Relaxed structures: SnP2O6F2

In SnP2O6F2, one P atom in 6 was replaced by Si, Ge or As. All runs used one cell of 33 atoms, in which the atoms and the lattice relaxed.

Si substituting for P in SnP2O6F2 (P-3), 1 in 6, spin-polarized, relaxed in r2SCAN+D3(BJ) (VASP):
{"group": "R3", "cell": {"a": 8.761, "c": 19.855}, "sites": [["F", "3a", 0, 0, 0.1553], ["F", "3a", 0, 0, 0.5019], ["F", "3a", 0, 0, 0.8233], ["F", "9b", 0.0005, 0.3318, 0.1751], ["O", "9b", 0.0687, 0.5225, 0.6062], ["O", "9b", 0.0698, 0.5226, 0.2725], ["O", "9b", 0.0705, 0.5242, 0.9401], ["O", "9b", 0.1896, 0.1191, 0.725], ["O", "9b", 0.1909, 0.1132, 0.0573], ["O", "9b", 0.1959, 0.1355, 0.3967], ["P", "3a", 0, 0, 0.0776], ["P", "3a", 0, 0, 0.7456], ["P", "9b", 0.0006, 0.3348, 0.9195], ["Si", "3a", 0, 0, 0.4223], ["Sn", "9b", 0.0028, 0.6687, 0.6655]]}

Si substituting for P in SnP2O6F2 (P-3), 1 in 6, spin-polarized, relaxed in rev-vdW-DF2 (VASP):
{"group": "R3", "cell": {"a": 8.764, "c": 20.332}, "sites": [["F", "3a", 0, 0, 0.1656], ["F", "3a", 0, 0, 0.488], ["F", "3a", 0, 0, 0.8204], ["F", "9b", 0.0007, 0.3349, 0.5104], ["O", "9b", 0.0749, 0.5256, 0.9402], ["O", "9b", 0.075, 0.5259, 0.273], ["O", "9b", 0.0752, 0.5259, 0.6076], ["O", "9b", 0.1923, 0.1165, 0.3912], ["O", "9b", 0.1932, 0.1105, 0.7237], ["O", "9b", 0.1998, 0.1314, 0.0622], ["P", "3a", 0, 0, 0.4113], ["P", "3a", 0, 0, 0.7437], ["P", "9b", 0.0001, 0.3341, 0.5872], ["Si", "3a", 0, 0, 0.0871], ["Sn", "9b", 0.002, 0.6672, 0.3325]]}

Ge substituting for P in SnP2O6F2 (P-3), 1 in 6, spin-polarized, relaxed in r2SCAN+D3(BJ) (VASP):
{"group": "R3", "cell": {"a": 8.743, "c": 20.151}, "sites": [["F", "3a", 0, 0, 0.1546], ["F", "3a", 0, 0, 0.506], ["F", "3a", 0, 0, 0.8212], ["F", "9b", 0.0024, 0.3346, 0.177], ["Ge", "3a", 0, 0, 0.4209], ["O", "9b", 0.07, 0.5215, 0.2744], ["O", "9b", 0.0723, 0.5265, 0.6048], ["O", "9b", 0.0735, 0.5237, 0.9409], ["O", "9b", 0.1903, 0.1201, 0.7248], ["O", "9b", 0.1908, 0.1142, 0.0577], ["O", "9b", 0.2069, 0.7566, 0.0599], ["P", "3a", 0, 0, 0.0781], ["P", "3a", 0, 0, 0.7446], ["P", "9b", 0.0015, 0.3336, 0.9203], ["Sn", "9b", 0.0011, 0.6677, 0.6651]]}

Ge substituting for P in SnP2O6F2 (P-3), 1 in 6, spin-polarized, relaxed in rev-vdW-DF2 (VASP):
{"group": "R3", "cell": {"a": 8.769, "c": 20.501}, "sites": [["F", "3a", 0, 0, 0.1537], ["F", "3a", 0, 0, 0.5036], ["F", "3a", 0, 0, 0.8202], ["F", "9b", 0.0026, 0.3349, 0.1781], ["Ge", "3a", 0, 0, 0.4191], ["O", "9b", 0.074, 0.5237, 0.2749], ["O", "9b", 0.0764, 0.5288, 0.6049], ["O", "9b", 0.0774, 0.5254, 0.9415], ["O", "9b", 0.1923, 0.1183, 0.7245], ["O", "9b", 0.1927, 0.111, 0.0574], ["O", "9b", 0.2081, 0.7609, 0.0597], ["P", "3a", 0, 0, 0.0777], ["P", "3a", 0, 0, 0.7441], ["P", "9b", 0, 0.3347, 0.5876], ["Sn", "9b", 0.0011, 0.6672, 0.6652]]}

As substituting for P in SnP2O6F2 (P-3), 1 in 6, relaxed in r2SCAN+D3(BJ) (VASP):
{"group": "R3", "cell": {"a": 8.748, "c": 19.983}, "sites": [["As", "3a", 0, 0, 0.082], ["F", "3a", 0, 0, 0.1669], ["F", "3a", 0, 0, 0.4895], ["F", "3a", 0, 0, 0.8214], ["F", "9b", 0.0025, 0.34, 0.5099], ["O", "9b", 0.0704, 0.5251, 0.272], ["O", "9b", 0.071, 0.5216, 0.9398], ["O", "9b", 0.0739, 0.525, 0.6091], ["O", "9b", 0.19, 0.1205, 0.3923], ["O", "9b", 0.1912, 0.1118, 0.7238], ["O", "9b", 0.2069, 0.7527, 0.7282], ["P", "3a", 0, 0, 0.4123], ["P", "3a", 0, 0, 0.7442], ["P", "9b", 0.0026, 0.3358, 0.5871], ["Sn", "9b", 0.0044, 0.6702, 0.3325]]}

As substituting for P in SnP2O6F2 (P-3), 1 in 6, relaxed in rev-vdW-DF2 (VASP):
{"group": "R3", "cell": {"a": 8.775, "c": 20.394}, "sites": [["As", "3a", 0, 0, 0.081], ["F", "3a", 0, 0, 0.1656], ["F", "3a", 0, 0, 0.4879], ["F", "3a", 0, 0, 0.8198], ["F", "9b", 0.0028, 0.3403, 0.5115], ["O", "9b", 0.0747, 0.5274, 0.2724], ["O", "9b", 0.0752, 0.5236, 0.9403], ["O", "9b", 0.0783, 0.527, 0.6096], ["O", "9b", 0.1921, 0.1184, 0.3918], ["O", "9b", 0.1931, 0.1097, 0.7233], ["O", "9b", 0.2086, 0.7576, 0.7278], ["P", "3a", 0, 0, 0.4114], ["P", "3a", 0, 0, 0.7433], ["P", "9b", 0.0027, 0.3358, 0.588], ["Sn", "9b", 0.0044, 0.6703, 0.3325]]}
